Tetragonal DyCuSb2 from first principles

The starting structure is Materials Project mp-20859.

Method
The geometry is from PBEsol (our DFT code, 420 eV cutoff) under symmetry constraints. Single-point runs followed with the hybrid HSE06 (our DFT code).

Computing times, on virtual CPUs of a shared AMD EPYC server
Method | k-points | One run
PBEsol (our DFT code) | 9×9×4 | 43 s on 6 CPUs
r2SCAN+SOC (VASP) | 9×9×4 | not given
MS-B86bl (VASP) | 9×9×4 | not given
r2SCAN (VASP) | 9×9×4 | not given
rMS-RPBEl (VASP) | 9×9×4 | not given
HSE06 (our DFT code) | 9×9×4 | 7.4 min on 16 CPUs
One run is the wall time to compute the 8-atom cell from scratch, at fixed geometry with those k-points, plus any analysis of its bands, orbitals and charges, which differs between methods.

PBEsol: Without U the 4f levels lie too near the Fermi level. HSE06: An open 4f shell can settle in one of several states, which need not be the lowest. HSE06 tends to make a metal's bands too wide and its moments too large, so a GGA is often nearer to measurement. The density of states is a broadened average over interpolated bands, and can be 20% or more from the value at the Fermi level itself. Bulk DyCuSb2 was computed with parallel spins. At its relaxed geometry under PBEsol, the lower of two antiparallel starts ends within 15 meV per magnetic atom, so the true order is left open.

Structure
The crystal is tetragonal (P4/nmm). Its primitive cell in extended XYZ format, in Å:
8
Lattice="4.2937 0 0 0 4.2937 0 0 0 9.5015" pbc="T T T"
Cu 0 0 0
Cu 2.147 2.147 0
Sb 0 0 4.751
Sb 2.147 2.147 4.751
Sb 2.147 0 7.983
Sb 0 2.147 1.519
Dy 2.147 0 2.317
Dy 0 2.147 7.184

Stability
At 0 K, the machine-learned potential SevenNet-l3i5 finds no imaginary vibration in a supercell of 32 atoms.

Properties
Formation energy (eV/atom): PBEsol gives −0.678
Spin moment per atom (μB): PBEsol gives 1.17, HSE06 gives 1.17
Volume per atom (Å³): PBEsol gives 21.90
Density of states at E_F (states/eV per atom): PBEsol gives 1.57, HSE06 gives 0.80

It has no band gap in PBEsol, and the states at the Fermi level are mainly Dy f. It has none in HSE06 either. All-electron WC in the program FLEUR disagrees on the density of states at E_F, giving 4.17 states/eV per atom. LDA+U in the program VASP disagrees on the density of states at E_F, giving 0.33 states/eV per atom. The hybrid HSE06 in the program VASP has no result, as it failed a test of convergence.